Relaxed structures: Al3B5N8

A uniaxial stress strained Al3B5N8 along [100]. Positive strain is tensile. Indices refer to the conventional cell of the ordered crystal (Cm). On the cubic axes of the simpler crystal in which B and Al aren't told apart, [100] is of the type <211>. The atoms and the rest of the lattice relaxed, so that the only stress is the imposed one.

Al3B5N8 (Cm), relaxed in r2SCAN (VASP):
{"group": "Cm", "cell": {"a": 9.677, "b": 5.512, "c": 4.827, "beta": 110.48}, "sites": [["Al", "2a", 0.0035, 0, 0.0083], ["Al", "2a", 0.2492, 0.5, 0.4958], ["Al", "2a", 0.4958, 0, 0.9927], ["B", "2a", 0.2504, 0, 0.5001], ["B", "4b", 0.253, 0.2453, 0.0054], ["B", "4b", 0.4966, 0.2565, 0.4943], ["N", "2a", 0.195, 0.5, 0.0921], ["N", "2a", 0.2022, 0, 0.1448], ["N", "2a", 0.4314, 0, 0.5967], ["N", "2a", 0.4484, 0.5, 0.6086], ["N", "4b", 0.1852, 0.2284, 0.6341], ["N", "4b", 0.4273, 0.2501, 0.1467]]}

Al3B5N8 (Cm), -2% uniaxial strain along [100], relaxed in r2SCAN (VASP):
{"group": "Cm", "cell": {"a": 9.481, "b": 5.54, "c": 4.823, "beta": 109.79}, "sites": [["Al", "2a", 0.0058, 0.5, 0.0099], ["Al", "2a", 0.2531, 0, 0.5066], ["Al", "2a", 0.498, 0.5, 0.9947], ["B", "2a", 0.2492, 0.5, 0.5002], ["B", "4b", 0.0021, 0.2427, 0.5045], ["B", "4b", 0.2467, 0.2548, 0.9928], ["N", "2a", 0.0521, 0, 0.3919], ["N", "2a", 0.0685, 0.5, 0.4038], ["N", "2a", 0.2977, 0.5, 0.8546], ["N", "2a", 0.3049, 0, 0.908], ["N", "4b", 0.0717, 0.2499, 0.8519], ["N", "4b", 0.3149, 0.2721, 0.3659]]}

Al3B5N8 (Cm), -2% uniaxial strain along [100], relaxed in PBEsol (Quantum ESPRESSO):
{"group": "Cm", "cell": {"a": 9.488, "b": 5.533, "c": 4.827, "beta": 109.94}, "sites": [["Al", "2a", 0.0058, 0.5, 0.0101], ["Al", "2a", 0.2534, 0, 0.507], ["Al", "2a", 0.4982, 0.5, 0.9947], ["B", "2a", 0.2492, 0.5, 0.5003], ["B", "4b", 0.002, 0.2431, 0.504], ["B", "4b", 0.2469, 0.2553, 0.9934], ["N", "2a", 0.0516, 0, 0.393], ["N", "2a", 0.0686, 0.5, 0.4053], ["N", "2a", 0.2971, 0.5, 0.854], ["N", "2a", 0.3044, 0, 0.9103], ["N", "4b", 0.0721, 0.2501, 0.8503], ["N", "4b", 0.3149, 0.2733, 0.365]]}

Al3B5N8 (Cm), -1% uniaxial strain along [100], relaxed in r2SCAN (VASP):
{"group": "Cm", "cell": {"a": 9.578, "b": 5.526, "c": 4.825, "beta": 110.14}, "sites": [["Al", "2a", 0.0028, 0, 0.0068], ["Al", "2a", 0.248, 0.5, 0.4946], ["Al", "2a", 0.495, 0, 0.9914], ["B", "2a", 0.2506, 0, 0.4999], ["B", "4b", 0.2532, 0.2452, 0.0063], ["B", "4b", 0.4973, 0.2569, 0.495], ["N", "2a", 0.195, 0.5, 0.092], ["N", "2a", 0.2022, 0, 0.1451], ["N", "2a", 0.4314, 0, 0.5965], ["N", "2a", 0.4482, 0.5, 0.6083], ["N", "4b", 0.1851, 0.2282, 0.634], ["N", "4b", 0.4278, 0.2501, 0.1474]]}

Al3B5N8 (Cm), -1% uniaxial strain along [100], relaxed in PBEsol (Quantum ESPRESSO):
{"group": "Cm", "cell": {"a": 9.585, "b": 5.519, "c": 4.829, "beta": 110.3}, "sites": [["Al", "2a", 0.0026, 0, 0.0068], ["Al", "2a", 0.2478, 0.5, 0.4943], ["Al", "2a", 0.495, 0, 0.9912], ["B", "2a", 0.2506, 0, 0.4998], ["B", "4b", 0.2529, 0.2448, 0.0058], ["B", "4b", 0.4975, 0.2565, 0.4955], ["N", "2a", 0.1956, 0.5, 0.0899], ["N", "2a", 0.2028, 0, 0.1457], ["N", "2a", 0.4313, 0, 0.595], ["N", "2a", 0.4487, 0.5, 0.6073], ["N", "4b", 0.185, 0.227, 0.6348], ["N", "4b", 0.4273, 0.2499, 0.1489]]}

Al3B5N8 (Cm), +1% uniaxial strain along [100], relaxed in r2SCAN (VASP):
{"group": "Cm", "cell": {"a": 9.772, "b": 5.5, "c": 4.828, "beta": 110.77}, "sites": [["Al", "2a", 0.0042, 0, 0.0097], ["Al", "2a", 0.2502, 0.5, 0.4969], ["Al", "2a", 0.4966, 0, 0.9939], ["B", "2a", 0.25, 0, 0.5004], ["B", "4b", 0.2528, 0.2453, 0.0045], ["B", "4b", 0.4957, 0.256, 0.4936], ["N", "2a", 0.195, 0.5, 0.0922], ["N", "2a", 0.2021, 0, 0.1446], ["N", "2a", 0.4315, 0, 0.5969], ["N", "2a", 0.4486, 0.5, 0.6088], ["N", "4b", 0.1854, 0.2286, 0.6342], ["N", "4b", 0.4268, 0.2501, 0.146]]}

Al3B5N8 (Cm), +1% uniaxial strain along [100], relaxed in PBEsol (Quantum ESPRESSO):
{"group": "Cm", "cell": {"a": 9.778, "b": 5.493, "c": 4.832, "beta": 110.94}, "sites": [["Al", "2a", 0.0041, 0, 0.0099], ["Al", "2a", 0.2502, 0.5, 0.4968], ["Al", "2a", 0.4967, 0, 0.9939], ["B", "2a", 0.2501, 0, 0.5002], ["B", "4b", 0.2527, 0.2449, 0.0042], ["B", "4b", 0.4961, 0.2558, 0.4943], ["N", "2a", 0.1956, 0.5, 0.0901], ["N", "2a", 0.2028, 0, 0.1452], ["N", "2a", 0.4313, 0, 0.5955], ["N", "2a", 0.4493, 0.5, 0.6079], ["N", "4b", 0.185, 0.2275, 0.6345], ["N", "4b", 0.4262, 0.25, 0.1472]]}

Al3B5N8 (Cm), +2% uniaxial strain along [100], relaxed in r2SCAN (VASP):
{"group": "Cm", "cell": {"a": 9.868, "b": 5.489, "c": 4.827, "beta": 111.03}, "sites": [["Al", "2a", 0.0049, 0, 0.0112], ["Al", "2a", 0.2513, 0.5, 0.4981], ["Al", "2a", 0.4974, 0, 0.9952], ["B", "2a", 0.2496, 0, 0.5008], ["B", "4b", 0.2526, 0.2453, 0.0035], ["B", "4b", 0.4946, 0.2555, 0.4926], ["N", "2a", 0.1951, 0.5, 0.0922], ["N", "2a", 0.2021, 0, 0.1446], ["N", "2a", 0.4318, 0, 0.5971], ["N", "2a", 0.4488, 0.5, 0.609], ["N", "4b", 0.1859, 0.2287, 0.6345], ["N", "4b", 0.4264, 0.2501, 0.1453]]}

Al3B5N8 (Cm), +2% uniaxial strain along [100], relaxed in PBEsol (Quantum ESPRESSO):
{"group": "Cm", "cell": {"a": 9.875, "b": 5.481, "c": 4.832, "beta": 111.23}, "sites": [["Al", "2a", 0.0049, 0, 0.0115], ["Al", "2a", 0.2512, 0.5, 0.4981], ["Al", "2a", 0.4974, 0, 0.9953], ["B", "2a", 0.2498, 0, 0.5005], ["B", "4b", 0.2525, 0.245, 0.0034], ["B", "4b", 0.4952, 0.2553, 0.4935], ["N", "2a", 0.1956, 0.5, 0.0902], ["N", "2a", 0.2028, 0, 0.1451], ["N", "2a", 0.4315, 0, 0.5957], ["N", "2a", 0.4495, 0.5, 0.6082], ["N", "4b", 0.1852, 0.2276, 0.6345], ["N", "4b", 0.4257, 0.25, 0.1463]]}

Al3B5N8 (Cm), +2% uniaxial strain along [100], other dimensions held, relaxed in r2SCAN (VASP):
{"group": "Cm", "cell": {"a": 9.868, "b": 5.513, "c": 4.838, "beta": 110.81}, "sites": [["Al", "2a", 0.0048, 0, 0.0107], ["Al", "2a", 0.251, 0.5, 0.4979], ["Al", "2a", 0.4973, 0, 0.9948], ["B", "2a", 0.2497, 0, 0.5009], ["B", "4b", 0.2527, 0.2453, 0.0038], ["B", "4b", 0.4945, 0.2557, 0.4924], ["N", "2a", 0.1951, 0.5, 0.0925], ["N", "2a", 0.2021, 0, 0.1447], ["N", "2a", 0.4317, 0, 0.5972], ["N", "2a", 0.4487, 0.5, 0.6088], ["N", "4b", 0.186, 0.2286, 0.6346], ["N", "4b", 0.4266, 0.2501, 0.1454]]}

Al3B5N8 (Cm), +2% uniaxial strain along [100], other dimensions held, relaxed in PBEsol (Quantum ESPRESSO):
{"group": "Cm", "cell": {"a": 9.875, "b": 5.505, "c": 4.843, "beta": 111.01}, "sites": [["Al", "2a", 0.0048, 0, 0.011], ["Al", "2a", 0.2509, 0.5, 0.4978], ["Al", "2a", 0.4973, 0, 0.9948], ["B", "2a", 0.2498, 0, 0.5006], ["B", "4b", 0.2526, 0.245, 0.0037], ["B", "4b", 0.4952, 0.2556, 0.4933], ["N", "2a", 0.1956, 0.5, 0.0904], ["N", "2a", 0.2028, 0, 0.1453], ["N", "2a", 0.4314, 0, 0.5958], ["N", "2a", 0.4493, 0.5, 0.6079], ["N", "4b", 0.1854, 0.2275, 0.6347], ["N", "4b", 0.4259, 0.25, 0.1465]]}
